Relaxed structures: FeCo2NiB4

In FeCo2NiB4, every Ni atom was replaced by Pd or Pt. Each began in the structure of FeCo2NiB4, and the atoms and the lattice relaxed within its symmetry.

FeCo2PtB4 (Pm), held on the lattice of FeCo2NiB4, relaxed in PBEsol (VASP):
{"group": "Pm", "cell": {"a": 3.906, "b": 3.049, "c": 5.107, "beta": 90.96}, "sites": [["B", "1a", 0.1273, 0, 0.0151], ["B", "1a", 0.3616, 0, 0.5484], ["B", "1b", 0.6258, 0.5, 0.4904], ["B", "1b", 0.8944, 0.5, 0.9453], ["Co", "1b", 0.1266, 0.5, 0.3343], ["Co", "1b", 0.3717, 0.5, 0.8151], ["Fe", "1a", 0.8694, 0, 0.6752], ["Pt", "1a", 0.6232, 0, 0.1762]]}
